Relaxed structures: Ag2S2O7

The amount of Se in Ag2S2O7 was varied, by putting it in place of one O atom (site 4 of 7) in cells of 44 and 22 atoms. In each cell the atoms and the lattice relaxed.

Ag2S2O7 (P-1), relaxed in PBEsol:
{"group": "P-1", "cell": {"a": 6.855, "b": 6.922, "c": 6.977, "alpha": 67.38, "beta": 78.38, "gamma": 83.18}, "sites": [["Ag", "2i", 0.1852, 0.1346, 0.7292], ["Ag", "2i", 0.3915, 0.2721, 0.2555], ["O", "2i", 0.0555, 0.2333, 0.3928], ["O", "2i", 0.1174, 0.4441, 0.8168], ["O", "2i", 0.1655, 0.9108, 0.1367], ["O", "2i", 0.2513, 0.6084, 0.4524], ["O", "2i", 0.2637, 0.7889, 0.6986], ["O", "2i", 0.439, 0.6484, 0.1169], ["O", "2i", 0.4711, 0.9122, 0.2634], ["S", "2i", 0.1328, 0.6565, 0.6648], ["S", "2i", 0.3367, 0.7868, 0.2227]]}
